Relaxed structures: TaWS3Se

In TaWS3Se, one Se atom in 4 (next to 2 Ta and 1 W) was replaced by P, Cl or Bi. All runs used one cell of 24 atoms, in which the atoms and the lattice relaxed.

P substituting for Se (next to 2 Ta and 1 W) in TaWS3Se (P1), 1 in 4, relaxed in r2SCAN+D3(BJ):
24
Lattice="0.0012 -6.5604 0.0004 -1.194 3.28 5.5537 -11.5142 1.6426 -5.322" pbc="T T T"
W -8.723 0.002 -3.877
W -8.752 -3.28 -3.794
S -10.399 -1.632 -3.173
S -10.401 1.633 -3.172
Se -7.317 -4.925 -2.513
Se -7.318 -1.633 -2.514
Ta -9.376 -1.694 -0.911
Ta -9.376 1.696 -0.911
S -11.06 0.001 -0.361
S -11.152 3.281 -0.383
S -4.694 -1.644 -0.008
S -4.695 1.646 -0.008
P -7.952 -3.279 0.29
Se -7.876 0.001 0.31
S -1.715 -4.917 0.632
S -1.717 -1.64 0.633
W -3.401 -3.279 1.231
W -3.403 0.001 1.223
S -5.305 0.001 2.718
S -5.314 3.281 2.709
S -2.273 -3.278 3.367
S -2.282 0.001 3.365
Ta -3.991 -1.645 3.967
Ta -3.991 1.648 3.966

P substituting for Se (next to 2 Ta and 1 W) in TaWS3Se (P1), 1 in 4, relaxed in rVV10:
24
Lattice="0.0011 -6.6498 0.0002 -1.2066 3.3249 5.6296 -11.5979 1.6646 -5.3861" pbc="T T T"
W -8.786 0.002 -3.923
W -8.829 -3.323 -3.826
S -10.496 -1.649 -3.212
S -10.496 1.652 -3.212
Se -7.353 -4.99 -2.533
Se -7.353 -1.656 -2.533
Ta -9.458 -1.722 -0.926
Ta -9.458 1.726 -0.926
S -11.156 0.002 -0.363
S -11.258 3.326 -0.38
S -4.74 -1.666 -0.008
S -4.74 1.666 -0.008
P -8.001 -3.323 0.302
Se -7.931 0.002 0.319
S -1.709 -4.987 0.642
S -1.712 -1.662 0.643
W -3.422 -3.325 1.243
W -3.425 0.001 1.24
S -5.361 3.325 2.75
S -5.355 0 2.758
S -2.28 -3.324 3.413
S -2.284 0 3.412
Ta -4.02 -1.665 4.027
Ta -4.02 1.666 4.026

Cl substituting for Se (next to 2 Ta and 1 W) in TaWS3Se (P1), 1 in 4, relaxed in r2SCAN+D3(BJ):
24
Lattice="0.0004 -6.5304 -0.0001 -1.1719 3.2654 5.5484 -11.52 1.6331 -5.3617" pbc="T T T"
W -8.775 -3.265 -3.809
W -8.776 0 -3.788
S -10.451 -1.622 -3.211
S -10.452 1.622 -3.211
Se -7.304 -4.891 -2.54
Se -7.304 -1.639 -2.54
Ta -9.377 -1.607 -1.029
Ta -9.377 1.608 -1.029
S -11.071 0 -0.409
S -11.036 3.266 -0.393
S -4.683 -1.633 -0.015
S -4.683 1.633 -0.015
Cl -7.987 -3.265 0.251
Se -7.872 0.001 0.275
S -1.696 -4.898 0.619
S -1.696 -1.632 0.619
W -3.383 -3.265 1.217
W -3.384 0 1.217
S -5.285 0 2.709
S -5.287 3.265 2.709
S -2.248 -3.265 3.35
S -2.248 0.001 3.349
Ta -3.961 -1.632 3.957
Ta -3.961 1.633 3.957

Cl substituting for Se (next to 2 Ta and 1 W) in TaWS3Se (P1), 1 in 4, relaxed in rVV10:
24
Lattice="0.0003 -6.6203 0 -1.187 3.3102 5.6247 -11.6041 1.6556 -5.4218" pbc="T T T"
W -8.841 -3.309 -3.853
W -8.844 0.001 -3.826
S -10.546 -1.644 -3.247
S -10.546 1.646 -3.247
Se -7.335 -4.957 -2.562
Se -7.335 -1.661 -2.562
Ta -9.451 -1.624 -1.038
Ta -9.452 1.626 -1.038
S -11.174 0.001 -0.408
S -11.132 3.311 -0.39
S -4.735 -1.656 -0.013
S -4.734 1.656 -0.013
Cl -8.036 -3.309 0.262
Se -7.912 0.001 0.289
S -1.698 -4.965 0.632
S -1.698 -1.655 0.632
W -3.412 -3.31 1.236
W -3.412 0 1.235
S -5.34 0 2.752
S -5.343 3.31 2.751
S -2.26 -3.311 3.401
S -2.26 0 3.4
Ta -3.997 -1.655 4.02
Ta -3.998 1.655 4.02

Bi substituting for Se (next to 2 Ta and 1 W) in TaWS3Se (P1), 1 in 4, relaxed in r2SCAN+D3(BJ):
24
Lattice="-0.0007 -6.4707 -0.0002 -1.1704 3.2354 5.5178 -11.8269 1.6162 -5.3995" pbc="T T T"
W -9.082 -0.001 -3.929
W -9.081 -3.236 -3.848
S -10.762 -1.588 -3.263
S -10.762 1.588 -3.263
Se -7.603 -4.841 -2.598
Se -7.602 -1.631 -2.598
Ta -9.718 -1.685 -1.07
Ta -9.718 1.685 -1.07
S -11.377 -0.001 -0.501
S -11.474 3.236 -0.488
S -4.744 -1.614 -0.028
S -4.743 1.612 -0.029
Se -8.161 0 0.225
Bi -7.469 -3.237 0.359
S -1.745 -4.857 0.61
S -1.747 -1.616 0.609
W -3.433 -3.236 1.198
W -3.442 -0.001 1.211
S -5.362 -0.001 2.682
S -5.34 3.235 2.689
S -2.297 -3.237 3.327
S -2.287 -0.001 3.328
Ta -4.013 -1.608 3.932
Ta -4.014 1.606 3.931

Bi substituting for Se (next to 2 Ta and 1 W) in TaWS3Se (P1), 1 in 4, relaxed in rVV10:
24
Lattice="-0.0009 -6.5655 -0.0004 -1.1872 3.2829 5.5968 -11.9679 1.6395 -5.4704" pbc="T T T"
W -9.206 -0.001 -3.989
W -9.203 -3.283 -3.905
S -10.911 -1.613 -3.309
S -10.91 1.612 -3.309
Se -7.695 -4.913 -2.632
Se -7.694 -1.654 -2.632
Ta -9.853 -1.713 -1.083
Ta -9.853 1.712 -1.083
S -11.534 -0.001 -0.509
S -11.639 3.283 -0.498
S -4.794 -1.636 -0.025
S -4.793 1.634 -0.025
Se -8.261 -0.001 0.229
Bi -7.563 -3.284 0.36
S -1.748 -4.928 0.625
S -1.75 -1.64 0.624
W -3.463 -3.284 1.221
W -3.472 -0.001 1.234
S -5.421 -0.001 2.727
S -5.398 3.282 2.737
S -2.31 -3.284 3.382
S -2.3 -0.001 3.383
Ta -4.05 -1.631 3.995
Ta -4.052 1.629 3.995
